Relaxed structures: ZrNbC2

One point defect at a time was put into ZrNbC2: Zr vacancy; Nb vacancy; C interstitial. The perfect cell has 28 atoms. Its lattice was held, and the atoms relaxed.

A neutral Zr vacancy in ZrNbC2 (R-3m), 28-atom cell, relaxed in r2SCAN (VASP):
{"group": "R-3", "cell": {"a": 8.572, "c": 15.942}, "sites": [["C", "6c", 0, 0, 0.2449], ["C", "18f", 0.0438, 0.2368, 0.4193], ["C", "18f", 0.0487, 0.2431, 0.9092], ["Nb", "3b", 0, 0, 0.5], ["Nb", "18f", 0.049, 0.2317, 0.1623], ["Zr", "18f", 0.0491, 0.2431, 0.6667]]}

A neutral Zr vacancy in ZrNbC2 (R-3m), 28-atom cell, relaxed in PBEsol (Quantum ESPRESSO):
{"group": "R-3", "cell": {"a": 8.502, "c": 15.805}, "sites": [["C", "6c", 0, 0, 0.2455], ["C", "18f", 0.0447, 0.8075, 0.4195], ["C", "18f", 0.0484, 0.8064, 0.9097], ["Nb", "3b", 0, 0, 0.5], ["Nb", "18f", 0.0494, 0.8166, 0.163], ["Zr", "18f", 0.049, 0.8065, 0.6667]]}

A neutral Nb vacancy in ZrNbC2 (R-3m), 28-atom cell, relaxed in r2SCAN (VASP):
{"group": "R-3", "cell": {"a": 8.572, "c": 15.942}, "sites": [["C", "6c", 0, 0, 0.251], ["C", "18f", 0.0442, 0.2379, 0.4125], ["C", "18f", 0.0505, 0.2539, 0.9192], ["Nb", "18f", 0.051, 0.2449, 0.6671], ["Zr", "3b", 0, 0, 0.5], ["Zr", "18f", 0.0512, 0.2352, 0.1631]]}

A neutral C interstitial in ZrNbC2 (R-3m), 28-atom cell, relaxed in r2SCAN (VASP) (doubtful: the result may have an error that comes from the set-up or the analysis):
{"group": "R3", "cell": {"a": 8.572, "c": 15.942}, "sites": [["C", "3a", 0, 0, 0.3287], ["C", "3a", 0, 0, 0.416], ["C", "3a", 0, 0, 0.8129], ["C", "9b", 0.0482, 0.2357, 0.988], ["C", "9b", 0.05, 0.2585, 0.483], ["C", "9b", 0.1436, 0.7123, 0.3206], ["C", "9b", 0.1472, 0.7166, 0.816], ["Nb", "3a", 0, 0, 0.0684], ["Nb", "9b", 0.0399, 0.2351, 0.7352], ["Nb", "9b", 0.12, 0.7192, 0.0682], ["Zr", "3a", 0, 0, 0.5588], ["Zr", "9b", 0.0455, 0.2392, 0.2344], ["Zr", "9b", 0.1451, 0.7162, 0.5681]]}

A neutral C interstitial in ZrNbC2 (R-3m), 28-atom cell, relaxed in PBEsol (Quantum ESPRESSO) (doubtful: the result may have an error that comes from the set-up or the analysis):
{"group": "R3", "cell": {"a": 8.502, "c": 15.805}, "sites": [["C", "3a", 0, 0, 0.0095], ["C", "3a", 0, 0, 0.0981], ["C", "3a", 0, 0, 0.6158], ["C", "9b", 0.0445, 0.8099, 0.7747], ["C", "9b", 0.0514, 0.815, 0.2791], ["C", "9b", 0.1284, 0.4129, 0.6133], ["C", "9b", 0.1456, 0.4309, 0.1077], ["Nb", "3a", 0, 0, 0.3602], ["Nb", "9b", 0.0526, 0.786, 0.0271], ["Nb", "9b", 0.1382, 0.4304, 0.3604], ["Zr", "3a", 0, 0, 0.8672], ["Zr", "9b", 0.0493, 0.8117, 0.5277], ["Zr", "9b", 0.1405, 0.4273, 0.8607]]}
